Relaxed structures: Sn2Ge5Si5

In Sn2Ge5Si5, one Sn atom in 4 was replaced by Ga or Sb. All runs used one cell of 24 atoms, in which the atoms and the lattice relaxed.

Ga substituting for Sn in Sn2Ge5Si5 (P-4m2), 1 in 4, relaxed in r2SCAN:
24
Lattice="-4.0026 4.0037 0 -4.0026 -4.0037 0 4.0026 0 17.2162" pbc="T T T"
Ge -7.999 0 0.02
Ge -4.008 0 0.02
Ge -2.001 0 1.436
Ge -6.004 0 1.457
Si -2.001 -1.991 2.804
Si -2.001 1.991 2.804
Ge -4.003 -2.002 4.183
Ge -4.003 2.002 4.183
Si -4.095 0 5.542
Si 0.092 0 5.542
Ga -6.004 0 7.02
Sn -2.001 0 7.053
Si -2.001 -2.115 8.509
Si -2.001 2.115 8.509
Sn 0 -2.002 10.096
Sn 0 2.002 10.096
Si -3.989 0 11.716
Si -0.013 0 11.716
Ge -2.001 0 13.085
Ge 2.001 0 13.062
Si -2.001 -2.008 14.451
Si -2.001 2.008 14.451
Ge 0 -2.002 15.81
Ge 0 2.002 15.81

Ga substituting for Sn in Sn2Ge5Si5 (P-4m2), 1 in 4, relaxed in PBEsol:
24
Lattice="-3.9966 3.9974 0 -3.9966 -3.9974 0 3.9966 0 17.1817" pbc="T T T"
Ge -7.986 0 0.021
Ge -4.004 0 0.021
Ge -1.998 0 1.436
Ge -5.995 0 1.46
Si -1.998 -1.987 2.804
Si -1.998 1.987 2.804
Ge -3.997 -1.999 4.18
Ge -3.997 1.999 4.18
Si -4.089 0 5.537
Si 0.092 0 5.537
Ga -5.995 0 7.004
Sn -1.998 0 7.042
Si -1.998 -2.117 8.488
Si -1.998 2.117 8.488
Sn 0 -1.999 10.073
Sn 0 1.999 10.073
Si -3.982 0 11.688
Si -0.015 0 11.688
Ge 1.998 0 13.029
Ge -1.998 0 13.057
Si -1.998 -2.006 14.418
Si -1.998 2.006 14.418
Ge 0 -1.999 15.775
Ge 0 1.999 15.775

Sb substituting for Sn in Sn2Ge5Si5 (P-4m2), 1 in 4, relaxed in r2SCAN:
24
Lattice="-4.0465 4.0506 0 -4.0465 -4.0506 0 4.0465 0 17.2016" pbc="T T T"
Ge -8.092 0 0.002
Ge -4.048 0 0.002
Ge -6.07 0 1.417
Ge -2.023 0 1.404
Si -2.023 -2.016 2.746
Si -2.023 2.016 2.746
Ge -4.047 -2.025 4.089
Ge -4.047 2.025 4.089
Si -4.024 0 5.421
Si -0.023 0 5.421
Sb -6.07 0 7.03
Sn -2.023 0 7.026
Si -2.023 -2.002 8.618
Si -2.023 2.002 8.618
Sn 0 -2.025 10.183
Sn 0 2.025 10.183
Si -4.039 0 11.755
Si -0.007 0 11.755
Ge -2.023 0 13.11
Ge 2.023 0 13.099
Si -2.023 -2.027 14.456
Si -2.023 2.027 14.456
Ge 0 -2.025 15.796
Ge 0 2.025 15.796

Sb substituting for Sn in Sn2Ge5Si5 (P-4m2), 1 in 4, relaxed in PBEsol:
24
Lattice="-4.0418 4.0465 0 -4.0418 -4.0465 0 4.0418 0 17.1496" pbc="T T T"
Ge -8.08 0 0.001
Ge -4.046 0 0.001
Ge -6.063 0 1.418
Ge -2.021 0 1.398
Si -2.021 -2.011 2.74
Si -2.021 2.011 2.74
Ge -4.042 -2.023 4.078
Ge -4.042 2.023 4.078
Si -4.019 0 5.406
Si -0.022 0 5.406
Sb -6.063 0 7.009
Sn -2.021 0 7.005
Si -2.021 -2 8.593
Si -2.021 2 8.593
Sn 0 -2.023 10.153
Sn 0 2.023 10.153
Si -4.033 0 11.719
Si -0.009 0 11.719
Ge -2.021 0 13.072
Ge 2.021 0 13.055
Si -2.021 -2.027 14.409
Si -2.021 2.027 14.409
Ge 0 -2.023 15.745
Ge 0 2.023 15.745
